Computed properties of NbWCu2Al4 (C2)

This crystal was built from NbMoCu2Al4 (P-4m2; itself made from NbMoAl6 by substitution) by rearranging the Nb and Mo atoms into a pattern of space group C2, then replacing Mo by W.

Method
We optimised the atoms and lattice with plane-wave r2SCAN in our DFT code, keeping the symmetry. For comparison we relaxed it with the hybrid HSE06 (our DFT code) and the machine-learned potential MACE-MPA-0.

Computing times, on virtual CPUs of a shared AMD EPYC server
Method | k-points | One run
r2SCAN (our DFT code) | 6×6×4 | 2.6 min on 4 CPUs
r2SCAN (VASP) | 6×6×4 | not given
r2SCAN+SOC (our DFT code) | 6×6×4 | 5.6 min on 6 CPUs
HSE06 (our DFT code) | 6×6×4 | 2.5 min on 16 CPUs
MACE-MPA-0 | n/a | under 1 s on 1 CPU
One run is the wall time to compute the 24-atom cell from scratch, at fixed geometry with those k-points, plus any analysis of its bands, orbitals and charges, which differs between methods.

HSE06 tends to make a metal's bands too wide and its moments too large, so a GGA is often nearer to measurement. The density of states is a broadened average over interpolated bands, and can be 20% or more from the value at the Fermi level itself.

Structure
Monoclinic, C2 (No. 5), with a = 5.198 Å, b = 15.607 Å, c = 8.620 Å, β = 90.0°
Al 2a (0, 0.5003, 0), 2a (0, 0.8306, 0), 2a (0, 0.1687, 0), 2b (0, 0.0022, 1/2), 2b (0, 0.3309, 1/2), 2b (0, 0.6673, 1/2), 4c (0.250, 0.0865, 0.250), 4c (0.243, 0.4148, 0.248), 4c (0.245, 0.2487, 0.752)
Cu 4c (0.247, 0.9160, 0.248), 4c (0.254, 0.2498, 0.247), 4c (0.250, 0.5841, 0.250)
Nb 2b (0, 0.4986, 1/2), 2b (0, 0.8352, 1/2), 2a (0, 0.9997, 0)
W 2b (0, 0.1666, 1/2), 2a (0, 0.3350, 0), 2a (0, 0.6650, 0)

Stability
At 0 K, MACE-MPA-0 finds almost no stiffness against one strain.

Properties
Property | r2SCAN | HSE06 | MACE-MPA-0
Formation energy (eV/atom) | −0.114 | −0.107 | −0.140
Volume per atom (Å³) | 14.57 | 14.70 | 14.81
Density of states within 0.4 eV of E_F (states/eV per atom) | 0.56 | 0.38 | n/a

It has no band gap in r2SCAN. It has none in HSE06 either.